Computed properties of AlIn3O4Cl4 (Fmm2)

This crystal was derived from InOCl (Pmmn) by replacing 25% of the In by Al in an ordered pattern.

How was it computed?
The geometry is from r2SCAN+D3(BJ) (our DFT code, 500 eV cutoff) under symmetry constraints. Values from the hybrid HSE06+D3(BJ) (our DFT code) follow a separate relaxation.

Computing times, on virtual CPUs of a shared AMD EPYC server
Method | k-points | One run
r2SCAN+D3(BJ) (our DFT code) | 5×5×5 | 80 s on 1 CPU
r2SCAN+D4 (VASP) | 5×5×5 | not given
DD-RSH-CAM (VASP) | 3×3×3 | not given
HSE06+D3(BJ) (our DFT code) | 3×3×3 | 1.8 min on 1 CPU
One run is the wall time to compute the 12-atom cell from scratch, at fixed geometry with those k-points, plus any analysis of its bands, orbitals and charges, which differs between methods. One run of DD-RSH-CAM (VASP) leaves out the run for its permittivity. Semilocal runs correct the energies, forces and stresses of HSE06+D3(BJ) (our DFT code) for a coarse k-mesh, and a single run's time leaves them out.

HSE06+D3(BJ) (our DFT code): In tests on layered crystals, this functional made a layer's own lattice about 1% too small, and put the layers about 3% too close. The HSE06+D3(BJ) k-mesh is coarse, which can put its gap about 0.05 eV off.

Where are the atoms?
The crystal is orthorhombic (Fmm2). Its primitive cell in extended XYZ format, in Å:
12
Lattice="-3.4542 3.9349 0 -3.4542 -3.9349 0 3.4542 0 8.0934" pbc="T T T"
O -3.454 -2.049 0.447
O -3.454 2.049 0.447
O 1.85 0 7.798
O -1.85 0 7.798
Cl 0 1.903 5.302
Cl 0 -1.903 5.302
Cl -5.36 0 2.666
Cl -1.548 0 2.666
Al 0 0 0.777
In -3.454 0 1.126
In -1.727 -1.967 7.116
In -1.727 1.967 7.116

What does the calculation predict?
Property | Method and value
Band gap (eV) | r2SCAN+D3(BJ) gives 3.44, HSE06+D3(BJ) gives 4.45
Formation energy (eV/atom) | r2SCAN+D3(BJ) gives −1.912, HSE06+D3(BJ) gives −1.767
Volume per atom (Å³) | r2SCAN+D3(BJ) gives 18.33, HSE06+D3(BJ) gives 17.90
Bulk modulus (GPa) | HSE06+D3(BJ) gives 43

In r2SCAN+D3(BJ) the gap is indirect; the valence edge is mainly O p. The hybrid DD-RSH-CAM in the program VASP disagrees on the band gap, giving 6.14 eV. rVV10 in our DFT code disagrees on the band gap, giving 2.31 eV. HLE17 in the program VASP has no result, as it failed a test of convergence.

What is known of its stability?
At 0 K, r2SCAN+D3(BJ) finds no imaginary vibration at the zone centre. Its r2SCAN+D3(BJ) energy of mixing from InOCl and AlOCl in the Pmmn structure is +32 meV/atom.